Relaxed structures: Ti7CN6

The amount of O in Ti7CN6 was varied, by putting it in place of one N atom (site 2 of 3) in cells of 42 and 14 atoms. In each cell the atoms and the lattice relaxed.

O substituting for N (site 2 of 3) in Ti7CN6 (R-3m), 5.56% O, relaxed in PBEsol (Quantum ESPRESSO):
42
Lattice="-4.4774 -2.5852 0.0005 -4.4772 2.5849 0.001 1.4952 -0.8632 -17.0597" pbc="T T T"
C -1.49 -0.863 -17.056
Ti -2.981 -1.721 -15.837
Ti -4.474 0.86 -15.835
Ti -1.492 0.857 -15.837
N -5.968 -0.002 -14.578
N -2.982 -0.002 -14.588
N 0.002 -0.001 -14.579
Ti -4.468 -0.859 -13.378
Ti -1.499 -0.858 -13.374
Ti -2.982 1.713 -13.378
N -2.983 -1.717 -12.17
N -4.469 0.857 -12.172
N -1.497 0.856 -12.17
Ti -4.474 -2.586 -10.991
Ti -5.967 -0.003 -10.991
Ti -2.985 0 -10.914
N -4.466 -0.856 -9.735
N -1.5 -0.857 -9.735
N -2.984 1.711 -9.735
Ti -2.985 -1.82 -8.568
Ti -5.886 -1.675 -8.567
Ti -4.558 0.908 -8.565
N -5.969 0 -7.318
O -2.984 -0.001 -7.323
N 0.001 -0.001 -7.319
Ti -4.554 -0.909 -6.063
Ti -1.413 -0.907 -6.065
Ti -7.46 -0.772 -6.063
N -2.984 -1.711 -4.897
N -4.466 0.855 -4.896
N -1.503 0.854 -4.897
Ti -4.477 -2.584 -3.655
Ti -5.971 -0.001 -3.654
Ti -2.982 -0.002 -3.718
N -4.472 -0.859 -2.473
N -1.496 -0.859 -2.472
N -2.985 1.718 -2.473
Ti -2.984 -1.719 -1.218
Ti -4.472 0.859 -1.222
Ti -1.496 0.859 -1.218
C -5.97 0 0.002
C 0 0 0.001

O substituting for N (site 2 of 3) in Ti7CN6 (R-3m), 16.7% O, relaxed in PBEsol (Quantum ESPRESSO):
14
Lattice="-2.9849 0 0 1.4925 -2.585 0 1.4925 0.8617 17.1153" pbc="T T T"
C 0 0 0.001
Ti -1.492 -0.862 1.233
N 0 -1.723 2.487
Ti 0 0 3.667
N -1.492 -0.862 4.889
Ti 0 -1.723 6.124
N 0 0 7.325
Ti -1.492 -0.862 8.428
O 0 -1.723 9.77
Ti 0 0 11.122
N 1.492 -0.862 12.223
Ti 0 -1.723 13.421
N 0 0 14.649
Ti 1.492 -0.862 15.911
